Triclinic NiPdF10 from first principles

NiPdF10 was derived from PdF5 (C2/c) by replacing 50% of the Pd by Ni in an ordered pattern.

VASP relaxed the cell in rev-vdW-DF2, with PBE PAW potentials (F, Ni, Pd), a 520 eV cutoff, Gaussian smearing of 0.1 eV. That geometry also served for r2SCAN+D3(BJ) (VASP) and TM (VASP).

Computing times, on virtual CPUs of a shared Intel Xeon server
Method | k-points | One run
rev-vdW-DF2 (VASP) | 7×7×5 | 12 min on 16 CPUs
r2SCAN+D3(BJ) (VASP) | 7×7×5 | 79 min on 16 CPUs
TM (VASP) | 7×7×5 | 97 min on 16 CPUs
HSE06+D3(BJ) (VASP) | 4×4×3 | 85 min on 16 CPUs
One run is the wall time to compute the 12-atom cell from scratch, at fixed geometry with those k-points, plus any analysis of its bands, orbitals and charges, which differs between methods.

rev-vdW-DF2 often misses the gap of magnetic compounds like this one. TM is Tao and Mo's meta-GGA, which comes from an expansion of the density matrix. The density of states is a broadened average over interpolated bands, and can be 20% or more from the value at the Fermi level itself. The spins were started parallel, and another order may lie lower.

The crystal is triclinic (P-1). Its primitive cell in extended XYZ format, in Å:
12
Lattice="4.4721 -2.273 -0.2273 4.6309 2.5919 -0.0518 -2.5937 0.1753 6.702" pbc="T T T"
F 2.74 -1.335 4.921
F 3.769 1.829 1.502
F 3.894 -0.657 2.643
F 2.615 1.151 3.78
F 3.478 -0.687 -0.039
F 3.031 1.181 6.461
F 1.343 0.718 1.094
F 5.166 -0.223 5.329
F 6.262 0.914 2.408
F 0.247 -0.419 4.014
Ni -1.297 0.088 3.351
Pd 0 0 0

Method | Formation energy (eV/atom) | Spin moment per atom (μB) | Volume per atom (Å³) | Density of states within 0.4 eV of E_F (states/eV per atom)
rev-vdW-DF2 | −1.071 | 0.19 | 12.19 | 0.90
r2SCAN+D3(BJ) | n/a | 0.33 | n/a | 0.62
TM | n/a | 0.33 | n/a | 0.72

It has no band gap in rev-vdW-DF2, and the states at the Fermi level are mainly F p and Pd d. Local-orbital LDA in the program SIESTA has no result, as its relaxation didn't settle in 14 steps. PBEsol+DMFT in the program w2dynamics has no result, as it moved more charge than its fixed density allows.